Crystal record: TiTaNbRu3 (Pmm2)

The starting structure is that of TaRu (Pm-3m), with 1/3 of the Ta replaced by Nb and 1/3 of the Ta replaced by Ti in one ordered arrangement.

The DFT code relaxed the cell in PBEsol, with the DFT code's soft PAW datasets, plane waves to 420 eV, Gaussian smearing of 0.1 eV. A copy was also relaxed with the machine-learned potential PET-OMAD-S and r2SCAN.

Computing times, on virtual CPUs of a shared Intel Xeon (Granite Rapids) server
Method | k-points | One run
PBEsol | 11×5×4 | 4.4 min on 1 CPU
r2SCAN | 11×5×4 | 3 min on 2 CPUs
PET-OMAD-S | n/a | under 1 s on 1 CPU
One run is the wall time to compute the 12-atom cell from scratch, at fixed geometry with those k-points, plus any analysis of its bands, orbitals and charges, which differs between methods.

A machine-learned potential finds that this structure, once disturbed, distorts and gains at least 7 meV per atom. The density of states is a broadened average over interpolated bands, and can be 20% or more from the value at the Fermi level itself.

Method | Formation energy (eV/atom) | Volume per atom (Å³) | Bulk modulus (GPa) | Density of states within 0.4 eV of E_F (states/eV per atom)
PBEsol | −0.410 | 15.04 | n/a | 0.79
PET-OMAD-S | −0.411 | 15.02 | 232 | n/a
r2SCAN | −0.481 | 15.32 | n/a | 0.73

It has no band gap in PBEsol, and the states at the Fermi level are mainly Ru d and Nb d.

At 0 K, PET-OMAD-S finds no imaginary vibration in a supercell of 24 atoms.

The crystal is orthorhombic (Pmm2). Its primitive cell in POSCAR format:
TiTaNbRu3
1.0
-3.0486 0 0
0 -6.0951 0
0 0 9.7132
Ti Nb Ru Ta
2 2 6 2
Direct
0.5 0 0.4962
0.5 0 0.1705
0.5 0 0.8333
0.5 0.5 0.1676
0 0.7564 0.0144
0 0.7545 0.6522
0 0.755 0.334
0 0.2436 0.0144
0 0.2455 0.6522
0 0.245 0.334
0.5 0.5 0.8336
0.5 0.5 0.4976